Relaxed structures: KI

Films of KI with (110) faces were cut to different thicknesses. Each has the bulk's composition, and bare surfaces. The in-plane lattice was held at the bulk's, and all atoms relaxed.

KI (Pm-3m), relaxed in PBE (ABINIT):
{"group": "Pm-3m", "cell": {"a": 4.345}, "sites": [["I", "1b", 0.5, 0.5, 0.5], ["K", "1a", 0, 0, 0]]}

The (110) surface of KI (Pm-3m), 6.1 Å film, relaxed in PBE (ABINIT):
4
Lattice="4.3451 0 0 0 6.1449 0 0 0 16.07" pbc="T T F"
I 2.173 0 6.448
K 0 3.072 6.703
K 0 0 9.367
I 2.173 3.072 9.622

The (110) surface of KI (Pm-3m), 9.2 Å film, relaxed in PBE (ABINIT):
6
Lattice="4.3451 0 0 0 6.1449 0 0 0 19.14" pbc="T T F"
I 2.173 0 6.476
K 0 3.072 6.632
K 0 0 9.57
I 2.173 3.072 9.57
K 0 3.072 12.508
I 2.173 0 12.664

The (110) surface of KI (Pm-3m), 12.3 Å film, relaxed in PBE (ABINIT):
8
Lattice="4.3451 0 0 0 6.1449 0 0 0 22.2101" pbc="T T F"
I 2.173 0 6.466
K 0 3.072 6.648
K 0 0 9.509
I 2.173 3.072 9.585
I 2.173 0 12.625
K 0 3.072 12.701
K 0 0 15.562
I 2.173 3.072 15.744

The (110) surface of KI (Pm-3m), 15.4 Å film, relaxed in PBE (ABINIT):
10
Lattice="4.3451 0 0 0 6.1449 0 0 0 25.2801" pbc="T T F"
I 2.173 0 6.461
K 0 3.072 6.638
K 0 0 9.519
I 2.173 3.072 9.576
I 2.173 0 12.64
K 0 3.072 12.64
I 2.173 3.072 15.704
K 0 0 15.761
K 0 3.072 18.642
I 2.173 0 18.819
